Trigonal SnPt3Se8 from first principles

The starting structure is that of PtSe2 (P-3m1), with 1/4 of the Pt replaced by Sn in one ordered arrangement.

How was it computed?
The geometry is from r2SCAN+D3(BJ) (VASP, 450 eV cutoff) under symmetry constraints. Single-point runs followed with the hybrid HSE06+D3(BJ) (VASP). Values from rev-vdW-DF2 (VASP) follow a separate relaxation.

Computing times, on virtual CPUs of a shared AMD EPYC server
Method | k-points | One run
r2SCAN+D3(BJ) (VASP) | 10×10×2 | not given
r2SCAN+D3(BJ) (GPAW) | 10×10×2 | 16 min on 8 CPUs
rev-vdW-DF2 (VASP) | 10×10×2 | not given
r2SCAN-L (VASP) | 10×10×2 | not given
HSE06+D3(BJ) (VASP) | 10×10×2 | not given
One run is the wall time to compute the 12-atom cell from scratch, at fixed geometry with those k-points, plus any analysis of its bands, orbitals and charges, which differs between methods. HSE06+D3(BJ) (VASP) takes its exact exchange from every second k-point along each axis.

HSE06+D3(BJ) tends to make a metal's bands too wide and its moments too large, so a GGA is often nearer to measurement. The density of states is a broadened average over interpolated bands, and can be 20% or more from the value at the Fermi level itself.

Where are the atoms?
The crystal is trigonal, P-3m1 (No. 164), with a = 3.751 Å, c = 21.930 Å. Its sites are Se 2d (1/3, 2/3, 0.0585), 2d (2/3, 1/3, 0.1761), 2d (2/3, 1/3, 0.4270), 2d (1/3, 2/3, 0.2933); Sn 1b (0, 0, 1/2); Pt 2c (0, 0, 0.2343), 1a (0, 0, 0).

What does the calculation predict?
Property | r2SCAN+D3(BJ) | HSE06+D3(BJ) | rev-vdW-DF2
Formation energy (eV/atom) | −0.440 | n/a | −0.365
Volume per atom (Å³) | 22.27 | n/a | 21.99
Density of states within 0.4 eV of E_F (states/eV per atom) | 0.14 | 0.07 | 0.25

It has no band gap in r2SCAN+D3(BJ). It has none in HSE06+D3(BJ) either. The tight-binding model GFN1-xTB disagrees on the volume per atom, giving 19.03 Å³.